Crystal record: Au4GaAl7 (R3m)

This crystal was modelled from Cu4GaAl7 (Cm; itself made from Al2Cu by substitution) by replacing Cu by Au.

Method
Structure relaxed by PBEsol in the program VASP. Relaxed separately: the machine-learned potential MACE-MPA-0.

Computing times, on virtual CPUs of a shared server
Method | k-points | One run
PBEsol (VASP) | 9×9×9 | 2.8 min on 6 CPUs
r2SCAN (VASP) | 9×9×9 | 12 min on 16 CPUs
MACE-MPA-0 | n/a | under 1 s on 1 CPU
One run is the wall time to compute the 12-atom cell from scratch, at fixed geometry with those k-points, plus any analysis of its bands, orbitals and charges, which differs between methods.

The density of states is a broadened average over interpolated bands, and can be 20% or more from the value at the Fermi level itself.

Structure
data_Au4GaAl7
_symmetry_space_group_name_H-M 'R3m'
_symmetry_Int_Tables_number 160
_cell_length_a 4.248
_cell_length_b 4.248
_cell_length_c 41.559
_cell_angle_alpha 90
_cell_angle_beta 90
_cell_angle_gamma 120
loop_
_atom_site_label
_atom_site_fract_x
_atom_site_fract_y
_atom_site_fract_z
Al1 0 0 0.6875
Al2 0 0 0.3119
Al3 0 0 0.9376
Al4 0 0 0.5624
Al5 0 0 0.1878
Al6 0 0 0.8126
Al7 0 0 0.4375
Au1 0 0 0.625
Au2 0 0 0.8751
Au3 0 0 0.1256
Au4 0 0 0.3744
Ga1 0 0 0.0627

Stability
At 0 K, MACE-MPA-0 finds no imaginary vibration in a supercell of 48 atoms.

Properties
Method | Formation energy (eV/atom) | Volume per atom (Å³) | Bulk modulus (GPa) | Density of states within 0.4 eV of E_F (states/eV per atom)
PBEsol | −0.434 | 18.04 | n/a | 0.29
MACE-MPA-0 | −0.405 | 18.67 | 102 | n/a

It has no band gap in PBEsol, and the states at the Fermi level are mainly Au p and Al p.